Relaxed structures: Co2AgAl2

In Co2AgAl2, a fraction x of the Ag atoms was replaced by Ru. Every composition used one cell of 10 atoms with 2 of these sites, and the atoms and the lattice relaxed.

Co2AgAl2 (C2/m), spin-polarized, relaxed in PBEsol:
{"group": "C2/m", "cell": {"a": 4.734, "b": 2.728, "c": 10.436, "beta": 98.88}, "sites": [["Ag", "2d", 0, 0.5, 0.5], ["Al", "4i", 0.0915, 0, 0.2731], ["Co", "4i", 0.1962, 0.5, 0.0888]]}

Co2AgAl2 (C2/m), spin-polarized, relaxed in r2SCAN (doubtful):
{"group": "C2/m", "cell": {"a": 4.751, "b": 2.759, "c": 10.647, "beta": 98.4}, "sites": [["Ag", "2d", 0, 0.5, 0.5], ["Al", "4i", 0.0926, 0, 0.277], ["Co", "4i", 0.1974, 0.5, 0.0912]]}

Co2AgAl2 (C2/m), spin-polarized, relaxed in HSE06 (doubtful):
{"group": "C2/m", "cell": {"a": 4.833, "b": 2.773, "c": 10.756, "beta": 98.89}, "sites": [["Ag", "2d", 0, 0.5, 0.5], ["Al", "4i", 0.093, 0, 0.2782], ["Co", "4i", 0.1978, 0.5, 0.0941]]}

Co2AgAl2 (C2/m), spin-polarized, relaxed in HSEsol (doubtful):
{"group": "C2/m", "cell": {"a": 4.784, "b": 2.744, "c": 10.622, "beta": 98.9}, "sites": [["Ag", "2d", 0, 0.5, 0.5], ["Al", "4i", 0.0926, 0, 0.2777], ["Co", "4i", 0.1974, 0.5, 0.0932]]}

Co4AgRuAl4 (P2/m), spin-polarized, relaxed in r2SCAN (doubtful):
{"group": "P2/m", "cell": {"a": 4.752, "b": 2.754, "c": 10.287, "beta": 98.57}, "sites": [["Ag", "1g", 0.5, 0, 0.5], ["Al", "2m", 0.0877, 0, 0.2937], ["Al", "2n", 0.3982, 0.5, 0.7169], ["Co", "2m", 0.299, 0, 0.9083], ["Co", "2n", 0.1937, 0.5, 0.0967], ["Ru", "1f", 0, 0.5, 0.5]]}

Co4AgRuAl4 (P2/m), spin-polarized, relaxed in HSE06 (doubtful):
{"group": "P2/m", "cell": {"a": 4.826, "b": 2.805, "c": 10.311, "beta": 98.48}, "sites": [["Ag", "1g", 0.5, 0, 0.5], ["Al", "2m", 0.0876, 0, 0.2985], ["Al", "2n", 0.3922, 0.5, 0.7139], ["Co", "2m", 0.2969, 0, 0.9045], ["Co", "2n", 0.1971, 0.5, 0.1026], ["Ru", "1f", 0, 0.5, 0.5]]}

Co4AgRuAl4 (P2/m), spin-polarized, relaxed in HSEsol (doubtful):
{"group": "P2/m", "cell": {"a": 4.751, "b": 2.778, "c": 10.193, "beta": 98.11}, "sites": [["Ag", "1g", 0.5, 0, 0.5], ["Al", "2m", 0.0874, 0, 0.2967], ["Al", "2n", 0.395, 0.5, 0.7153], ["Co", "2m", 0.2982, 0, 0.9056], ["Co", "2n", 0.1956, 0.5, 0.1003], ["Ru", "1f", 0, 0.5, 0.5]]}

Co2RuAl2 (C2/m), spin-polarized, relaxed in PBEsol:
{"group": "C2/m", "cell": {"a": 4.693, "b": 2.7, "c": 9.985, "beta": 99.13}, "sites": [["Al", "4i", 0.0971, 0, 0.2907], ["Co", "4i", 0.1978, 0.5, 0.0932], ["Ru", "2d", 0, 0.5, 0.5]]}
